Relaxed structures: Sc2In2P3F3

A uniaxial stress strained Sc2In2P3F3 along [010]. Positive strain is tensile. Indices refer to the conventional cell of the ordered crystal (C2). The atoms and the rest of the lattice relaxed, so that the only stress is the imposed one.

Sc2In2P3F3 (C2), relaxed in PBEsol (GPAW):
{"group": "C2", "cell": {"a": 11.554, "b": 5.853, "c": 6.791, "beta": 119.8}, "sites": [["F", "2a", 0, 0.0143, 0], ["F", "4c", 0.2412, 0.4755, 0.9164], ["In", "4c", 0.1506, 0.8151, 0.4399], ["P", "2b", 0, 0.0782, 0.5], ["P", "4c", 0.1164, 0.4344, 0.2688], ["Sc", "4c", 0.1188, 0.2287, 0.9207]]}

Sc2In2P3F3 (C2), -3% uniaxial strain along [010], relaxed in HSE06 (VASP):
{"group": "C2", "cell": {"a": 11.808, "b": 5.742, "c": 6.996, "beta": 120.52}, "sites": [["F", "2a", 0, 0.0146, 0], ["F", "4c", 0.2397, 0.4809, 0.9197], ["In", "4c", 0.1522, 0.8104, 0.4497], ["P", "2b", 0, 0.0689, 0.5], ["P", "4c", 0.1197, 0.4362, 0.2646], ["Sc", "4c", 0.1142, 0.2308, 0.915]]}

Sc2In2P3F3 (C2), -3% uniaxial strain along [010], relaxed in PBEsol (GPAW):
{"group": "C2", "cell": {"a": 11.71, "b": 5.677, "c": 6.907, "beta": 120.13}, "sites": [["F", "2a", 0, 0.0043, 0], ["F", "4c", 0.2409, 0.4727, 0.9179], ["In", "4c", 0.1505, 0.8207, 0.4437], ["P", "2b", 0, 0.0889, 0.5], ["P", "4c", 0.1176, 0.4348, 0.2646], ["Sc", "4c", 0.1164, 0.2253, 0.9204]]}

Sc2In2P3F3 (C2), -3% uniaxial strain along [010], relaxed in r2SCAN (VASP):
{"group": "C2", "cell": {"a": 11.807, "b": 5.757, "c": 6.939, "beta": 120.61}, "sites": [["F", "2a", 0, 0.0094, 0], ["F", "4c", 0.2398, 0.4791, 0.9151], ["In", "4c", 0.1506, 0.8146, 0.4428], ["P", "2b", 0, 0.0705, 0.5], ["P", "4c", 0.1199, 0.4358, 0.2658], ["Sc", "4c", 0.1152, 0.2306, 0.9165]]}

Sc2In2P3F3 (C2), -1.5% uniaxial strain along [010], relaxed in HSE06 (VASP):
{"group": "C2", "cell": {"a": 11.738, "b": 5.831, "c": 6.937, "beta": 120.39}, "sites": [["F", "2a", 0, 0.0192, 0], ["F", "4c", 0.24, 0.4817, 0.9192], ["In", "4c", 0.1521, 0.8085, 0.4472], ["P", "2b", 0, 0.0645, 0.5], ["P", "4c", 0.1193, 0.4358, 0.267], ["Sc", "4c", 0.1153, 0.2322, 0.915]]}

Sc2In2P3F3 (C2), -1.5% uniaxial strain along [010], relaxed in PBEsol (GPAW):
{"group": "C2", "cell": {"a": 11.633, "b": 5.765, "c": 6.849, "beta": 119.98}, "sites": [["F", "2a", 0, 0.0092, 0], ["F", "4c", 0.241, 0.4741, 0.9171], ["In", "4c", 0.1505, 0.8179, 0.4417], ["P", "2b", 0, 0.0836, 0.5], ["P", "4c", 0.117, 0.4346, 0.2668], ["Sc", "4c", 0.1176, 0.227, 0.9207]]}

Sc2In2P3F3 (C2), -1.5% uniaxial strain along [010], relaxed in r2SCAN (VASP):
{"group": "C2", "cell": {"a": 11.736, "b": 5.846, "c": 6.877, "beta": 120.51}, "sites": [["F", "2a", 0, 0.0137, 0], ["F", "4c", 0.24, 0.4801, 0.9145], ["In", "4c", 0.1503, 0.8127, 0.4396], ["P", "2b", 0, 0.0658, 0.5], ["P", "4c", 0.1194, 0.4353, 0.2684], ["Sc", "4c", 0.1163, 0.2321, 0.9167]]}

Sc2In2P3F3 (C2), +1.5% uniaxial strain along [010], relaxed in HSE06 (VASP):
{"group": "C2", "cell": {"a": 11.6, "b": 6.009, "c": 6.821, "beta": 120.12}, "sites": [["F", "2a", 0, 0.0283, 0], ["F", "4c", 0.2405, 0.4834, 0.9192], ["In", "4c", 0.1516, 0.8046, 0.4424], ["P", "2b", 0, 0.0563, 0.5], ["P", "4c", 0.1184, 0.4348, 0.2727], ["Sc", "4c", 0.1173, 0.2349, 0.9151]]}

Sc2In2P3F3 (C2), +1.5% uniaxial strain along [010], relaxed in PBEsol (GPAW):
{"group": "C2", "cell": {"a": 11.478, "b": 5.941, "c": 6.735, "beta": 119.62}, "sites": [["F", "2a", 0, 0.0193, 0], ["F", "4c", 0.2413, 0.477, 0.916], ["In", "4c", 0.1506, 0.8123, 0.4379], ["P", "2b", 0, 0.0733, 0.5], ["P", "4c", 0.1159, 0.434, 0.2713], ["Sc", "4c", 0.12, 0.2303, 0.9208]]}

Sc2In2P3F3 (C2), +1.5% uniaxial strain along [010], relaxed in r2SCAN (VASP):
{"group": "C2", "cell": {"a": 11.593, "b": 6.024, "c": 6.759, "beta": 120.26}, "sites": [["F", "2a", 0, 0.0226, 0], ["F", "4c", 0.2405, 0.4819, 0.914], ["In", "4c", 0.1498, 0.8088, 0.4341], ["P", "2b", 0, 0.0571, 0.5], ["P", "4c", 0.1184, 0.4346, 0.2738], ["Sc", "4c", 0.1185, 0.2348, 0.9166]]}

Sc2In2P3F3 (C2), +3% uniaxial strain along [010], relaxed in HSE06 (VASP):
{"group": "C2", "cell": {"a": 11.532, "b": 6.098, "c": 6.766, "beta": 119.96}, "sites": [["F", "2a", 0, 0.033, 0], ["F", "4c", 0.2407, 0.4844, 0.9196], ["In", "4c", 0.1515, 0.8024, 0.4406], ["P", "2b", 0, 0.0524, 0.5], ["P", "4c", 0.1179, 0.4344, 0.2756], ["Sc", "4c", 0.1183, 0.2361, 0.9149]]}

Sc2In2P3F3 (C2), +3% uniaxial strain along [010], relaxed in PBEsol (GPAW):
{"group": "C2", "cell": {"a": 11.404, "b": 6.028, "c": 6.679, "beta": 119.41}, "sites": [["F", "2a", 0, 0.0245, 0], ["F", "4c", 0.2416, 0.4784, 0.9164], ["In", "4c", 0.1505, 0.8095, 0.4362], ["P", "2b", 0, 0.0686, 0.5], ["P", "4c", 0.1154, 0.4335, 0.2742], ["Sc", "4c", 0.1211, 0.2319, 0.9208]]}

Sc2In2P3F3 (C2), +3% uniaxial strain along [010], relaxed in r2SCAN (VASP):
{"group": "C2", "cell": {"a": 11.527, "b": 6.113, "c": 6.704, "beta": 120.11}, "sites": [["F", "2a", 0, 0.0275, 0], ["F", "4c", 0.2409, 0.4828, 0.9149], ["In", "4c", 0.1497, 0.8065, 0.4321], ["P", "2b", 0, 0.053, 0.5], ["P", "4c", 0.1179, 0.4342, 0.277], ["Sc", "4c", 0.1194, 0.2362, 0.9165]]}

Sc2In2P3F3 (C2), +3% uniaxial strain along [010], other dimensions held, relaxed in HSE06 (VASP):
{"group": "C2", "cell": {"a": 11.67, "b": 6.098, "c": 6.878, "beta": 120.28}, "sites": [["F", "2a", 0, 0.0365, 0], ["F", "4c", 0.2412, 0.4838, 0.9259], ["In", "4c", 0.1521, 0.8012, 0.4458], ["P", "2b", 0, 0.0519, 0.5], ["P", "4c", 0.1183, 0.4348, 0.2752], ["Sc", "4c", 0.1169, 0.236, 0.9147]]}

Sc2In2P3F3 (C2), +3% uniaxial strain along [010], other dimensions held, relaxed in PBEsol (GPAW):
{"group": "C2", "cell": {"a": 11.553, "b": 6.028, "c": 6.792, "beta": 119.8}, "sites": [["F", "2a", 0, 0.028, 0], ["F", "4c", 0.2423, 0.478, 0.9252], ["In", "4c", 0.1508, 0.8083, 0.4414], ["P", "2b", 0, 0.0681, 0.5], ["P", "4c", 0.1159, 0.4334, 0.2747], ["Sc", "4c", 0.1194, 0.2322, 0.9206]]}

Sc2In2P3F3 (C2), +3% uniaxial strain along [010], other dimensions held, relaxed in r2SCAN (VASP):
{"group": "C2", "cell": {"a": 11.664, "b": 6.113, "c": 6.817, "beta": 120.39}, "sites": [["F", "2a", 0, 0.0312, 0], ["F", "4c", 0.2412, 0.4824, 0.9217], ["In", "4c", 0.1504, 0.805, 0.4385], ["P", "2b", 0, 0.0529, 0.5], ["P", "4c", 0.1182, 0.4347, 0.2765], ["Sc", "4c", 0.1179, 0.2359, 0.9163]]}
